Relaxed structures: GdZrSb

Hydrostatic pressure was applied to GdZrSb. The atoms and the lattice relaxed at each pressure.

GdZrSb (I4/mmm), spin-polarized, relaxed in PBEsol (VASP):
{"group": "I4/mmm", "cell": {"a": 4.236, "c": 16.633}, "sites": [["Gd", "4e", 0, 0, 0.1778], ["Sb", "4e", 0, 0, 0.3698], ["Zr", "4c", 0, 0.5, 0]]}

GdZrSb (I4/mmm), spin-polarized, relaxed in r2SCAN (VASP):
{"group": "I4/mmm", "cell": {"a": 4.287, "c": 16.91}, "sites": [["Gd", "4e", 0, 0, 0.1784], ["Sb", "4e", 0, 0, 0.371], ["Zr", "4c", 0, 0.5, 0]]}

GdZrSb (I4/mmm), at 4 GPa, spin-polarized, relaxed in PBEsol (VASP):
{"group": "I4/mmm", "cell": {"a": 4.172, "c": 16.423}, "sites": [["Gd", "4e", 0, 0, 0.1786], ["Sb", "4e", 0, 0, 0.369], ["Zr", "4c", 0, 0.5, 0]]}
